Relaxed structures: MgZnSe2

A uniaxial stress strained MgZnSe2 along [11-20]. Positive strain is tensile. The atoms and the rest of the lattice relaxed, so that the only stress is the imposed one.

MgZnSe2 (P3m1), +0.75% uniaxial strain along [11-20], relaxed in PBE (VASP):
{"group": "Cm", "cell": {"a": 7.16, "b": 4.178, "c": 6.776, "beta": 90.02}, "sites": [["Mg", "2a", 0.1664, 0.5, 0.5015], ["Se", "2a", 0.1682, 0.5, 0.1165], ["Se", "2a", 0.3316, 0, 0.6325], ["Zn", "2a", 0.3338, 0, 0.9995]]}

MgZnSe2 (P3m1), +1.5% uniaxial strain along [11-20], relaxed in PBE (VASP):
{"group": "Cm", "cell": {"a": 7.137, "b": 4.209, "c": 6.765, "beta": 90.05}, "sites": [["Mg", "2a", 0.1661, 0.5, 0.5019], ["Se", "2a", 0.1698, 0.5, 0.1163], ["Se", "2a", 0.3297, 0, 0.6321], ["Zn", "2a", 0.3343, 0, 0.9997]]}

MgZnSe2 (P3m1), +2.25% uniaxial strain along [11-20], relaxed in PBE (VASP):
{"group": "Cm", "cell": {"a": 7.114, "b": 4.241, "c": 6.754, "beta": 90.08}, "sites": [["Mg", "2a", 0.1658, 0.5, 0.5024], ["Se", "2a", 0.1714, 0.5, 0.116], ["Se", "2a", 0.3278, 0, 0.6317], ["Zn", "2a", 0.3349, 0, 0.9999]]}

MgZnSe2 (P3m1), +2.25% uniaxial strain along [11-20], relaxed in r2SCAN (our DFT code):
{"group": "Cm", "cell": {"a": 7.038, "b": 4.196, "c": 6.695, "beta": 90.07}, "sites": [["Mg", "2a", 0.166, 0.5, 0.502], ["Se", "2a", 0.1714, 0.5, 0.1154], ["Se", "2a", 0.3279, 0, 0.6328], ["Zn", "2a", 0.3347, 0, 0.9998]]}

MgZnSe2 (P3m1), +2.25% uniaxial strain along [11-20], other dimensions held, relaxed in PBE (VASP):
{"group": "Cm", "cell": {"a": 7.183, "b": 4.241, "c": 6.785, "beta": 90.0}, "sites": [["Mg", "2a", 0.1662, 0.5, 0.5026], ["Se", "2a", 0.1697, 0.5, 0.116], ["Se", "2a", 0.3297, 0, 0.6317], ["Zn", "2a", 0.3344, 0, 0.9997]]}
